Crystal record: Nb3MoCN2 (I4mm)

The starting structure is that of Nb4N3 (I4/mmm), with 1/4 of the Nb replaced by Mo and 1/3 of the N replaced by C in one ordered arrangement.

How was it computed?
The geometry is from r2SCAN (VASP, 520 eV cutoff) under symmetry constraints. Values from PBEsol (VASP) and the machine-learned potential PET-OMat-S follow a separate relaxation.

Computing times, on virtual CPUs of a shared Intel Xeon server
Method | k-points | One run
r2SCAN (VASP) | 12×12×12 | not given
r2SCAN (GPAW) | 12×12×12 | 7.5 min on 8 CPUs
PBEsol (VASP) | 12×12×12 | not given
PET-OMat-S | n/a | under 1 s on 1 CPU
One run is the wall time to compute the 7-atom cell from scratch, at fixed geometry with those k-points, plus any analysis of its bands, orbitals and charges, which differs between methods.

The formation energy's elemental references include diamond-cubic C. The density of states is a broadened average over interpolated bands, and can be 20% or more from the value at the Fermi level itself.

Where are the atoms?
The crystal is tetragonal, I4mm (No. 107), with a = 4.397 Å, c = 8.604 Å. Its sites are C 2a (0, 0, 0.999); N 4b (0, 1/2, 0.250); Nb 4b (0, 1/2, 0.001), 2a (0, 0, 0.248); Mo 2a (0, 0, 0.751).

What does the calculation predict?
Method | Formation energy (eV/atom) | Volume per atom (Å³) | Density of states at E_F (states/eV per atom)
r2SCAN | −0.772 | 11.88 | 0.51
PBEsol | −0.803 | 11.64 | 0.53
PET-OMat-S | −0.636 | 12.17 | n/a

It has no band gap in r2SCAN, and the states at the Fermi level are mainly Nb d and Mo d.

What is known of its stability?
At 0 K, PBEsol finds it unstable, with imaginary vibration at the zone centre (down to 61i cm⁻¹).